Relaxed structures: La6Ge2AsTe3

One point defect at a time was put into La6Ge2AsTe3: Te vacancy (site 2 of 2); La vacancy (next to 2 As, 1 Ge and 3 Te). The perfect cell has 36 atoms. Its lattice was held, and the atoms relaxed.

A neutral Te vacancy (site 2 of 2) in La6Ge2AsTe3 (P-1), 36-atom cell, relaxed in r2SCAN:
35
Lattice="2.2625 4.4885 -8.8146 -9.8972 -2.2443 0.0118 -2.2625 8.977 8.8146" pbc="T T T"
Ge -5.091 4.478 -5.881
La -2.146 4.499 -4.971
Te 1.113 4.47 -4.43
La -5.524 2.247 -3.784
La -5.516 6.741 -3.792
Ge -2.542 2.222 -2.899
Ge -2.527 6.735 -2.913
La 0.407 2.252 -2.095
La 0.416 6.724 -2.093
La 0.412 11.22 -2.097
Te -6.237 4.488 -1.456
Te -6.221 -0.017 -1.442
Te -6.219 8.997 -1.438
La -2.962 0.006 -0.88
La -2.958 8.969 -0.902
La -2.976 4.49 -0.845
As -9.895 2.242 0.011
As -0.003 8.981 -0.005
As -9.877 11.22 0.013
La -6.917 2.238 0.886
La -6.913 6.729 0.876
La -6.948 11.23 0.89
Te -3.655 2.211 1.475
Te -3.658 6.768 1.469
La -10.305 0.002 2.104
La -10.298 4.493 2.094
La -10.283 8.968 2.09
Ge -7.361 4.489 2.929
Ge -7.398 8.984 2.919
La -4.382 4.489 3.787
La -4.412 8.971 3.82
Te -11.026 2.246 4.416
Te -1.15 8.991 4.389
La -7.777 6.723 5.021
Ge -4.786 6.753 5.883

A neutral Te vacancy (site 2 of 2) in La6Ge2AsTe3 (P-1), 36-atom cell, relaxed in PBEsol:
35
Lattice="2.2109 4.4223 -8.664 -9.7299 -2.2111 -0.0034 -2.2109 8.8446 8.664" pbc="T T T"
Ge -5.01 4.41 -5.788
La -2.105 4.436 -4.896
Te 1.087 4.403 -4.357
La -5.46 2.216 -3.711
La -5.448 6.642 -3.721
Ge -2.51 2.188 -2.851
Ge -2.491 6.636 -2.869
La 0.418 2.222 -2.064
La 0.428 6.624 -2.062
La 0.429 11.051 -2.069
Te -6.112 -0.017 -1.429
Te -6.127 4.423 -1.44
Te -6.109 8.864 -1.423
La -2.915 0.008 -0.855
La -2.911 8.833 -0.881
La -2.934 4.426 -0.812
As -9.727 2.209 -0.005
As -0.002 8.849 -0.006
As -9.707 11.054 -0.006
La -6.791 2.204 0.84
La -6.786 6.63 0.831
La -6.83 11.063 0.846
Te -3.597 2.177 1.446
Te -3.599 6.67 1.442
La -10.142 4.427 2.047
La -10.119 8.836 2.038
La -10.151 0.003 2.055
Ge -7.23 4.422 2.872
Ge -7.274 8.851 2.863
La -4.284 4.42 3.701
La -4.322 8.84 3.741
Te -1.104 4.421 4.327
Te -1.125 8.86 4.313
La -7.656 6.622 4.941
Ge -4.696 6.657 5.772

A neutral La vacancy (next to 2 As, 1 Ge and 3 Te) in La6Ge2AsTe3 (P-1), 36-atom cell, relaxed in r2SCAN:
35
Lattice="2.2625 4.4885 -8.8146 -9.8972 -2.2443 0.0118 -2.2625 8.977 8.8146" pbc="T T T"
Ge -5.112 4.501 -5.922
La -2.111 4.453 -5.008
Te 1.114 4.546 -4.46
Te -8.756 6.719 -4.376
La -5.579 2.223 -3.774
La -5.489 6.712 -3.809
Ge -2.714 2.264 -3
Ge -2.52 6.734 -2.926
La 0.425 6.665 -2.082
La 0.414 11.274 -2.069
Te -6.235 4.503 -1.451
Te -6.222 8.961 -1.462
Te -6.185 -0.014 -1.44
La -2.93 0.045 -0.904
La -2.902 4.447 -0.898
La -2.953 8.975 -0.88
As -9.892 6.727 0.008
As -0.025 4.62 0.101
As -9.92 11.09 0.118
La -6.95 2.217 0.835
La -6.96 11.237 0.837
La -6.91 6.734 0.901
Te -3.673 11.215 1.447
Te -3.661 2.258 1.451
Te -3.663 6.734 1.457
La -10.287 -0.015 2.01
La -10.306 4.516 2.151
La -10.321 8.965 2.172
Ge -7.336 4.49 2.942
Ge -7.366 8.951 2.922
La -4.378 4.49 3.799
La -4.361 9.021 3.821
Te -11.025 6.725 4.456
La -7.781 6.76 5.043
Ge -4.767 6.727 5.897

A neutral La vacancy (next to 2 As, 1 Ge and 3 Te) in La6Ge2AsTe3 (P-1), 36-atom cell, relaxed in PBEsol:
35
Lattice="2.2109 4.4223 -8.664 -9.7299 -2.2111 -0.0034 -2.2109 8.8446 8.664" pbc="T T T"
Ge -5.027 4.427 -5.819
La -2.061 4.409 -4.96
Te 1.093 4.451 -4.356
Te -8.614 6.615 -4.319
La -5.498 2.196 -3.704
La -5.422 6.62 -3.729
Ge -2.642 2.227 -2.956
Ge -2.482 6.632 -2.885
La 0.437 6.579 -2.046
La 0.427 11.093 -2.041
Te -6.115 -0.008 -1.438
Te -6.118 4.432 -1.437
Te -6.115 8.832 -1.448
La -2.903 0.024 -0.864
La -2.872 4.401 -0.855
La -2.914 8.843 -0.847
As -9.724 6.628 -0.004
As -0.024 4.535 0.093
As -0.026 13.157 0.084
La -6.821 2.192 0.796
La -6.785 6.634 0.847
La -6.828 11.067 0.791
Te -3.602 2.22 1.418
Te -3.599 6.631 1.426
Te -3.614 11.054 1.416
La -10.134 -0.016 1.978
La -10.15 4.453 2.106
La -10.163 8.832 2.111
Ge -7.208 4.425 2.881
Ge -7.228 8.828 2.867
La -4.278 4.422 3.711
La -4.261 8.868 3.716
Te -10.837 6.652 4.382
La -7.657 6.652 4.963
Ge -4.683 6.629 5.785
